Computed properties of Ti6Ga2O (Fm-3m)

The starting structure is a calculated one from the Alexandria database (agm005776229).

Our DFT code relaxed the cell in r2SCAN, with our DFT code's soft PAW datasets, plane waves to 500 eV, Gaussian smearing of 0.02 eV. That geometry also served for the hybrid HSE06 (our DFT code). A copy was also relaxed with PBEsol (our DFT code) and the machine-learned potential MACE-MPA-0.

Computing times, on virtual CPUs of a shared AMD EPYC server
Method | k-points | One run
r2SCAN (our DFT code) | 6×6×6 | 18 s on 1 CPU
r2SCAN (VASP) | 6×6×6 | not given
PBEsol (our DFT code) | 6×6×6 | 14 s on 1 CPU
r2SCAN (our DFT code, second run) | 6×6×6 | 49 s on 1 CPU
HISS (our DFT code) | 3×3×3 | 34 s on 1 CPU
HSE06 (our DFT code) | 3×3×3 | 26 s on 1 CPU
HSE06 (VASP) | 3×3×3 | not given
MACE-MPA-0 | n/a | under 1 s on 1 CPU
PBEsol+DMFT (w2dynamics) | 8×8×8 | not given
One run is the wall time to compute the 9-atom cell from scratch, at fixed geometry with those k-points, plus any analysis of its bands, orbitals and charges, which differs between methods. Semilocal runs correct the energies, forces and stresses of HISS (our DFT code), HSE06 (our DFT code) and HSE06 (VASP) for a coarse k-mesh, and a single run's time leaves them out. DMFT's k-points and times are for primitive cells, which can have fewer atoms, and one run covers its bands and all the iterations of its loop.

The HSE06 k-mesh is coarse, which can put its gap about 0.1 eV off.

Property | Method and value
Band gap (eV) | r2SCAN gives 0.13, HSE06 gives 0.35, PBEsol gives 0.00
Formation energy (eV/atom) | r2SCAN gives −0.961, PBEsol gives −0.947, MACE-MPA-0 gives −0.912
Volume per atom (Å³) | r2SCAN gives 14.72, PBEsol gives 14.38, MACE-MPA-0 gives 15.10
Bulk modulus (GPa) | PBEsol gives 148, MACE-MPA-0 gives 153
Harmonic-mean electron mass (m_e) | HSE06 gives 0.324
Shear modulus (GPa) | PBEsol gives 50, MACE-MPA-0 gives 46
Highest TO phonon at Γ (cm⁻¹) | PBEsol gives 516, MACE-MPA-0 gives 439

Dynamical mean-field theory (PBEsol+DMFT in w2dynamics; U = 4.6 eV and J = 0.57 eV on Ti d; a static U of 8 eV on O p) describes the paramagnet at 600 K. Such results depend on U and J, and some true Mott insulators stay metals. The paramagnet is a semimetal, or has a gap too narrow to survive at this temperature. It has no large unscreened d moment.

At 0 K, PBEsol finds no imaginary vibration at the zone centre.

The crystal is cubic (Fm-3m). Its primitive cell in fractional coordinates:
a, b, c = 5.721, 5.721, 5.721 Å; α, β, γ = 60°, 60°, 60°
O 0 0 0
Ti 0.7402 0.2598 0.2598
Ti 0.2598 0.7402 0.7402
Ti 0.2598 0.7402 0.2598
Ti 0.7402 0.2598 0.7402
Ti 0.2598 0.2598 0.7402
Ti 0.7402 0.7402 0.2598
Ga 0.25 0.25 0.25
Ga 0.75 0.75 0.75